Relaxed structures: PbSn4Se5

The amount of As in PbSn4Se5 was varied, by putting it in place of one Se atom (next to 4 Pb and 2 Sn) in cells of 50, 20 and 10 atoms. In each cell the atoms and the lattice relaxed.

PbSn4Se5 (I4/mmm), relaxed in PBE (Quantum ESPRESSO):
{"group": "I4/mmm", "cell": {"a": 4.301, "c": 30.429}, "sites": [["Pb", "2a", 0, 0, 0], ["Se", "2b", 0, 0, 0.5], ["Se", "4e", 0, 0, 0.1019], ["Se", "4e", 0, 0, 0.3003], ["Sn", "4e", 0, 0, 0.2004], ["Sn", "4e", 0, 0, 0.3993]]}

As substituting for Se (next to 4 Pb and 2 Sn) in PbSn4Se5 (I4/mmm), 4% As, relaxed in PBE (Quantum ESPRESSO):
{"group": "I4/m", "cell": {"a": 9.644, "c": 30.233}, "sites": [["As", "2a", 0, 0, 0], ["Pb", "2b", 0, 0, 0.5], ["Pb", "8h", 0.0983, 0.2924, 0], ["Se", "4e", 0, 0, 0.1997], ["Se", "4e", 0, 0, 0.3977], ["Se", "8h", 0.1009, 0.299, 0.5], ["Se", "16i", 0.0995, 0.3006, 0.1026], ["Se", "16i", 0.1001, 0.3002, 0.301], ["Sn", "4e", 0, 0, 0.0959], ["Sn", "4e", 0, 0, 0.2985], ["Sn", "16i", 0.0987, 0.2998, 0.4002], ["Sn", "16i", 0.0995, 0.2987, 0.2003]]}

As substituting for Se (next to 4 Pb and 2 Sn) in PbSn4Se5 (I4/mmm), 4% As, relaxed in r2SCAN (VASP):
{"group": "I4/m", "cell": {"a": 9.567, "c": 30.006}, "sites": [["As", "2a", 0, 0, 0], ["Pb", "2b", 0, 0, 0.5], ["Pb", "8h", 0.0981, 0.293, 0], ["Se", "4e", 0, 0, 0.1998], ["Se", "4e", 0, 0, 0.3977], ["Se", "8h", 0.1012, 0.2989, 0.5], ["Se", "16i", 0.0995, 0.3005, 0.1026], ["Se", "16i", 0.1001, 0.3001, 0.3012], ["Sn", "4e", 0, 0, 0.0957], ["Sn", "4e", 0, 0, 0.2987], ["Sn", "16i", 0.0986, 0.2996, 0.4], ["Sn", "16i", 0.0995, 0.2986, 0.2]]}

As substituting for Se (next to 4 Pb and 2 Sn) in PbSn4Se5 (I4/mmm), 20% As, spin-polarized, relaxed in PBE (Quantum ESPRESSO):
10
Lattice="0 -4.2512 0 -4.2512 0 0 2.1256 -2.1256 -15.1696" pbc="T T T"
Sn 0 -4.251 -12.254
Se -2.126 -2.126 -12.084
Se 0 -4.251 -9.105
Sn -2.126 -2.126 -9.066
Sn 0 -4.251 -6.103
Se -2.126 -2.126 -6.065
Se 0 -4.251 -3.085
Sn -2.126 -2.126 -2.916
As -2.126 -2.126 0
Pb 0 0 0

As substituting for Se (next to 4 Pb and 2 Sn) in PbSn4Se5 (I4/mmm), 20% As, spin-polarized, relaxed in r2SCAN (VASP):
10
Lattice="0 -4.2159 0 -4.2159 0 0 2.1079 -2.1079 -15.0495" pbc="T T T"
Sn 0 -4.216 -12.185
Se -2.108 -2.108 -11.988
Se 0 -4.216 -9.027
Sn -2.108 -2.108 -9.004
Sn 0 -4.216 -6.046
Se -2.108 -2.108 -6.023
Se 0 -4.216 -3.061
Sn -2.108 -2.108 -2.864
As -2.108 -2.108 0
Pb 0 0 0
